Relaxed structures: GaAl5N6

In GaAl5N6, one N atom in 18 (site 2 of 6) was replaced by C or O. All runs used one cell of 36 atoms, in which the atoms and the lattice relaxed.

C substituting for N (site 2 of 6) in GaAl5N6 (Cm), 1 in 18, spin-polarized, relaxed in PBE (VASP):
36
Lattice="7.4118 0 -0.026 -1.4307 -4.7441 -5.5873 -1.4307 4.7441 -5.5873" pbc="T T T"
N -0.239 -0.021 -10.996
N 2.747 0.002 -10.411
N -2.182 -1.581 -9.094
N -2.208 1.569 -9.078
Al 1.892 0 -8.715
N 0.837 -1.581 -8.553
N 0.833 1.559 -8.489
Al 4.938 -0.004 -8.09
N 3.208 -3.171 -7.322
N 3.208 0.009 -7.322
N 3.181 3.163 -7.31
Al -0.085 -1.581 -6.902
Al -0.089 1.58 -6.825
N -1.141 -3.156 -6.684
N -1.141 -0.007 -6.684
N -1.148 3.163 -6.69
Al 2.936 -1.581 -6.314
Al 2.909 1.581 -6.255
N 1.192 1.602 -5.409
C 1.217 -1.581 -5.344
Ga 5.316 -3.165 -4.985
Ga 5.316 0.002 -4.985
Ga 5.316 3.163 -4.993
N 4.161 -1.581 -4.819
N 4.178 1.58 -4.823
Al 0.957 3.163 -4.365
Al 0.948 -3.21 -4.313
Al 0.948 0.047 -4.313
N -0.777 0.012 -3.491
Al 3.282 -1.581 -3.125
Al 3.323 1.581 -3.128
N 2.264 0.022 -2.902
Al 6.363 -1.581 -2.499
Al 6.369 1.586 -2.503
Al 1.341 0.001 -1.238
Al 4.34 0 -0.668

O substituting for N (site 2 of 6) in GaAl5N6 (Cm), 1 in 18, relaxed in PBE (VASP):
36
Lattice="7.4623 0 0.0084 -1.4662 -4.7305 -5.5887 -1.4662 4.7305 -5.5887" pbc="T T T"
N -0.291 0.009 -11.004
N 2.718 -0.001 -10.375
N -2.23 -1.577 -9.088
N -2.236 1.583 -9.097
Al 1.86 0.001 -8.687
N 0.793 -1.577 -8.517
N 0.79 1.58 -8.515
Al 4.934 0.005 -8.056
N 3.175 -3.153 -7.282
N 3.175 -0.001 -7.282
N 3.181 3.154 -7.284
Al -0.182 -1.577 -6.897
Al -0.127 1.577 -6.834
N -1.188 -3.156 -6.692
N -1.188 0.003 -6.691
N -1.18 3.154 -6.682
Al 2.954 -1.577 -6.246
Al 2.92 1.578 -6.216
O 1.154 -1.577 -5.43
N 1.176 1.568 -5.415
Ga 5.329 -3.15 -4.948
Ga 5.329 -0.003 -4.948
Ga 5.336 3.154 -4.946
N 4.157 -1.577 -4.792
N 4.184 1.578 -4.786
Al 0.946 3.154 -4.351
Al 0.942 -3.196 -4.308
Al 0.942 0.042 -4.308
N -0.77 -0.006 -3.509
Al 3.327 -1.577 -3.09
Al 3.326 1.576 -3.098
N 2.257 -0.003 -2.926
Al 6.413 -1.577 -2.454
Al 6.4 1.572 -2.467
Al 1.34 0 -1.245
Al 4.386 -0.001 -0.627
